Relaxed structures: Ba2BiTaO6

Films of Ba2BiTaO6 with (010) faces were cut to different thicknesses. Each has the bulk's composition, and bare surfaces. Indices refer to the conventional cell of the ordered crystal (C2/m). The in-plane lattice was held at the bulk's, and all atoms relaxed.

The (010) surface of Ba2BiTaO6 (C2/m), 6.1 Å film, relaxed in PBE (Quantum ESPRESSO):
20
Lattice="8.5938 -0.0055 0 -0.059 6.1459 0 0 0 18.8806" pbc="T T F"
O 0.095 1.51 6.987
O 8.44 4.631 6.987
Bi 4.297 -0.003 7.775
Ta 0 0 8.045
Ba 6.651 3.003 7.998
Ba 1.884 3.137 7.998
O 6.583 0.18 8.28
O 1.952 5.96 8.28
O 4.16 1.67 9.038
O 4.375 4.471 9.038
O 0.108 1.401 9.842
O 8.427 4.74 9.842
O 6.278 2.885 10.601
O 2.256 3.256 10.601
Ta 4.267 3.07 10.836
Ba 6.21 0.061 10.882
Ba 2.324 6.079 10.882
Bi -0.029 3.073 11.106
O 4.172 1.561 11.893
O 4.362 4.58 11.893

The (010) surface of Ba2BiTaO6 (C2/m), 9.1 Å film, relaxed in PBE (Quantum ESPRESSO):
30
Lattice="8.5938 -0.0055 0 -0.059 6.1459 0 0 0 21.9296" pbc="T T F"
O 0.115 1.523 6.7
O 8.42 4.617 6.7
Ta 0 0 7.785
Ba 6.793 3.024 7.854
Ba 1.742 3.116 7.854
Bi 4.297 -0.003 8.115
O 6.567 0.277 8.101
O 1.968 5.863 8.101
O 0.204 1.418 9.389
O 8.331 4.722 9.389
O 4.019 1.636 9.506
O 4.516 4.504 9.506
Ba 1.913 0.012 10.965
O 6.181 2.736 10.965
Bi -0.029 3.073 10.965
Ta 4.267 3.07 10.965
O 2.353 3.404 10.965
Ba 6.622 6.128 10.965
O 4.019 1.636 12.423
O 4.516 4.504 12.423
O 0.204 1.418 12.54
O 8.331 4.722 12.54
Bi 4.297 -0.003 13.815
O 6.567 0.277 13.829
O 1.968 5.863 13.829
Ta 0 0 14.145
Ba 6.793 3.024 14.075
Ba 1.742 3.116 14.075
O 0.115 1.523 15.23
O 8.42 4.617 15.23

The (010) surface of Ba2BiTaO6 (C2/m), 12.2 Å film, relaxed in PBE (Quantum ESPRESSO):
40
Lattice="8.5938 -0.0055 0 -0.059 6.1459 0 0 0 24.9786" pbc="T T F"
O 0.136 1.509 6.777
O 8.398 4.632 6.777
Ta 0 0 7.839
Bi 4.297 -0.003 7.831
Ba 6.717 3.008 7.91
Ba 1.817 3.133 7.91
O 6.589 0.266 8.149
O 1.946 5.875 8.149
O 4.038 1.636 9.148
O 4.497 4.504 9.148
O 0.189 1.436 9.555
O 8.346 4.704 9.555
O 6.226 2.72 10.62
O 2.309 3.42 10.62
Ba 2.112 0.011 10.803
Ta 4.267 3.07 10.798
Ba 6.423 6.129 10.803
Bi -0.029 3.073 11.001
O 3.988 1.67 12.046
O 4.547 4.47 12.046
O 0.279 1.4 12.932
O 8.255 4.741 12.932
Bi 4.297 -0.003 13.977
Ta 0 0 14.18
Ba 2.155 3.059 14.175
Ba 6.379 3.082 14.175
O 6.635 0.345 14.358
O 1.899 5.796 14.358
O 4.078 1.634 15.424
O 4.456 4.506 15.424
O 0.229 1.434 15.83
O 8.306 4.706 15.83
O 6.272 2.799 16.829
O 2.263 3.342 16.829
Ba 6.144 0.057 17.069
Bi -0.029 3.073 17.147
Ta 4.267 3.07 17.139
Ba 2.391 6.083 17.069
O 4.131 1.562 18.202
O 4.404 4.579 18.202
